Relaxed structures: Tl2ReBr6

Sheets with different numbers of (001) layers were taken from layered Tl2ReBr6, stacked as in the bulk. Indices refer to the conventional cell of the ordered crystal (C2/m). On the hexagonal axes of the simpler crystal in which Re and Tl aren't told apart, (001) is of the type {0001}. Each sheet stands free in vacuum, and its atoms and in-plane lattice relaxed.

Tl2ReBr6 (C2/m), spin-polarized, not the ground state, relaxed in rVV10:
{"group": "C2/m", "cell": {"a": 12.599, "b": 7.281, "c": 6.044, "beta": 90.68}, "sites": [["Br", "4i", 0.1669, 0, 0.2424], ["Br", "8j", 0.0826, 0.2492, 0.7614], ["Re", "2a", 0, 0, 0], ["Tl", "4i", 0.168, 0.5, 0.2038]]}

A sheet of Tl2ReBr6 (C2/m), 1 layer, spin-polarized, not the ground state, relaxed in r2SCAN+rVV10:
9
Lattice="7.2566 -0.0016 0 -3.627 6.2852 0 0 0 15.9288" pbc="T T F"
Br 1.77 1.022 6.502
Br 5.487 1.021 6.502
Br 3.629 4.24 6.502
Tl 0.001 4.19 6.954
Re 0 0 7.964
Tl 3.629 2.094 8.975
Br 0 2.044 9.427
Br -1.857 5.263 9.427
Br 1.859 5.262 9.427

A sheet of Tl2ReBr6 (C2/m), 1 layer, spin-polarized, not the ground state, relaxed in rVV10:
9
Lattice="7.3144 -0.0016 0 -3.6559 6.3352 0 0 0 15.9288" pbc="T T F"
Br 1.794 1.035 6.476
Br 5.521 1.034 6.476
Br 3.658 4.263 6.476
Tl 0.001 4.223 6.917
Re 0 0 7.964
Tl 3.658 2.111 9.012
Br 0 2.071 9.453
Br -1.862 5.299 9.453
Br 1.865 5.299 9.453

A sheet of Tl2ReBr6 (C2/m), 2 layers, spin-polarized, not the ground state, relaxed in r2SCAN+rVV10:
18
Lattice="7.2306 0.0019 0 -3.611 6.2644 0 0 0 21.972" pbc="T T F"
Br 1.775 1.023 6.487
Br 5.458 1.026 6.476
Br 3.62 4.217 6.487
Tl -0.004 4.181 6.881
Re 7.227 0.004 7.929
Tl 3.617 2.089 9.073
Br -0.008 2.062 9.376
Br -1.837 5.24 9.388
Br 1.829 5.243 9.376
Br 1.731 1.058 12.596
Br 5.398 1.061 12.583
Br 3.569 4.238 12.596
Tl -0.056 4.211 12.899
Re 7.175 0.034 14.043
Tl 3.564 2.12 15.091
Br -0.06 2.083 15.485
Br -1.898 5.275 15.495
Br 1.785 5.277 15.485

A sheet of Tl2ReBr6 (C2/m), 2 layers, spin-polarized, not the ground state, relaxed in rVV10:
18
Lattice="7.2915 0.0011 0 -3.6421 6.3167 0 0 0 21.972" pbc="T T F"
Br 1.808 1.033 6.473
Br 5.503 1.034 6.458
Br 3.658 4.236 6.473
Tl 0.001 4.212 6.848
Re -3.64 6.315 7.937
Tl 3.653 2.103 9.127
Br -0.003 2.09 9.404
Br -1.837 5.274 9.421
Br 1.837 5.276 9.404
Br 1.753 1.076 12.568
Br 5.427 1.078 12.551
Br 3.593 4.262 12.568
Tl -0.063 4.25 12.845
Re 7.23 0.037 14.035
Tl 3.589 2.14 15.124
Br -0.068 2.116 15.498
Br -1.913 5.318 15.513
Br 1.782 5.319 15.498
